Tetragonal MoWCoNi4Cu from first principles

This crystal was derived from W2CoPt4Cu (P4/mmm; itself made from FePt2Ni by substitution) by replacing Pt by Ni, then replacing 50% of the W by Mo in an ordered pattern.

We optimised the atoms and lattice with plane-wave PBEsol in VASP, keeping the symmetry. We then ran r2SCAN (VASP) on the result. For comparison we relaxed it with the machine-learned potential PET-OMat-S.

Computing times, on virtual CPUs of a shared Intel Xeon server
Method | k-points | One run
PBEsol (VASP) | 7×7×7 | not given
r2SCAN (VASP) | 7×7×7 | not given
PET-OMat-S | n/a | under 1 s on 1 CPU
PBEsol+DMFT (w2dynamics) | 8×8×8 | 31 min on 16 CPUs
One run is the wall time to compute the 16-atom cell from scratch, at fixed geometry with those k-points, plus any analysis of its bands, orbitals and charges, which differs between methods. DMFT's k-points and times are for primitive cells, which can have fewer atoms, and one run covers its bands and all the iterations of its loop.

Bulk MoWCoNi4Cu was computed with parallel spins. At its relaxed geometry under PBEsol, one antiparallel start ends within 15 meV per magnetic atom, so the true order is left open.

{"space_group": "I4mm (No. 107)", "abc_angstrom": [5.094, 5.094, 14.428], "angles": [90, 90, 90], "sites": [["Co", "4b", 0, 0.5, 0], ["Cu", "4b", 0, 0.5, 0.25], ["Mo", "2a", 0, 0, 0.9997], ["W", "2a", 0, 0, 0.5002], ["Mo", "2a", 0, 0, 0.2502], ["W", "2a", 0, 0, 0.7498], ["Ni", "8c", 0.2515, 0.2515, 0.1242], ["Ni", "8c", 0.2508, 0.2508, 0.3758]]}

Property | PBEsol | PET-OMat-S | r2SCAN
Formation energy (eV/atom) | 0.168 | 0.173 | n/a
Spin moment per atom (μB) | 0.29 | n/a | 0.50
Volume per atom (Å³) | 11.70 | 12.07 | n/a
Bulk modulus (GPa) | n/a | 220 | n/a

It has no band gap in PBEsol. The force field EAM has no result, as it relaxes the crystal to another structure. Dynamical mean-field theory (PBEsol+DMFT in w2dynamics; U = 7.3 eV and J = 0.88 eV on Co d; U = 9.4 eV and J = 0.98 eV on Cu d; U = 3.2 eV and J = 0.53 eV on Mo d; U = 8.5 eV and J = 0.93 eV on Ni d) describes the paramagnet at 600 K. Such results depend on U and J. The paramagnet is a metal whose quasiparticles are damped, so its mass enhancement is rough. It has a mass enhancement of 1.4 and unscreened d moments of up to 1.0 μB.

At 0 K, PET-OMat-S finds no imaginary vibration in a supercell of 64 atoms. In PBEsol it is unstable against its elements.